Computed properties of Fe2RhAu (I4/mmm)

The starting structure is a calculated one from the Alexandria database (agm003170609).

Structure relaxed by PBEsol in the program VASP. Also run on that structure: MS-B86bl (VASP). Relaxed separately: the machine-learned potential PET-OMat-S and r2SCAN (VASP).

Computing times, on virtual CPUs of a shared Intel Xeon server
Method | k-points | One run
PBEsol (VASP) | 14×14×14 | not given
r2SCAN (VASP) | 14×14×14 | not given
MS-B86bl (VASP) | 14×14×14 | not given
PET-OMat-S | n/a | under 1 s on 1 CPU
PBEsol+DMFT (w2dynamics) | 10×10×10 | 9.7 min on 8 CPUs
One run is the wall time to compute the 4-atom cell from scratch, at fixed geometry with those k-points, plus any analysis of its bands, orbitals and charges, which differs between methods. DMFT's k-points and times are for primitive cells, which can have fewer atoms, and one run covers its bands and all the iterations of its loop.

The Fermi velocity is from interpolated bands, which at times puts it 10 to 20% too low. MS-B86bl is a meta-GGA “made simple”, meant for molecules on metals. The density of states is a broadened average over interpolated bands, and can be 20% or more from the value at the Fermi level itself. Bulk Fe2RhAu was computed with parallel spins. At its relaxed geometry under PBEsol, one antiparallel start ends about 105 meV per magnetic atom higher, and no other order was tried.

data_Fe2RhAu
_symmetry_space_group_name_H-M 'I4/mmm'
_symmetry_Int_Tables_number 139
_cell_length_a 3.816
_cell_length_b 3.816
_cell_length_c 7.404
_cell_angle_alpha 90
_cell_angle_beta 90
_cell_angle_gamma 90
loop_
_atom_site_label
_atom_site_fract_x
_atom_site_fract_y
_atom_site_fract_z
Fe1 0 0.5 0.25
Rh1 0 0 0
Au1 0 0 0.5

Property | PBEsol | PET-OMat-S | r2SCAN | MS-B86bl
Formation energy (eV/atom) | 0.057 | 0.033 | −0.055 | n/a
Spin moment per atom (μB) | 1.63 | n/a | 1.79 | 1.72
Volume per atom (Å³) | 13.48 | 14.08 | 14.02 | n/a
Bulk modulus (GPa) | n/a | 149 | n/a | n/a
Density of states at E_F (states/eV per atom) | 0.68 | n/a | 0.57 | 0.60
Mean Fermi velocity (10⁵ m/s) | 4.0 | n/a | 4.6 | 4.5

It has no band gap in PBEsol, and the states at the Fermi level are mainly Fe d and Rh d. Dynamical mean-field theory (PBEsol+DMFT in w2dynamics; U = 6.6 eV and J = 0.82 eV on Fe d; U = 4.5 eV and J = 0.67 eV on Rh d) describes the paramagnet at 600 K. Such results depend on U and J. The paramagnet is a bad metal, in which d electrons of Fe scatter too strongly to form quasiparticles, so it has no mass enhancement. It has unscreened d moments of up to 2.6 μB.

At 0 K, PET-OMat-S finds no imaginary vibration in a supercell of 32 atoms. In PBEsol it is unstable against its elements.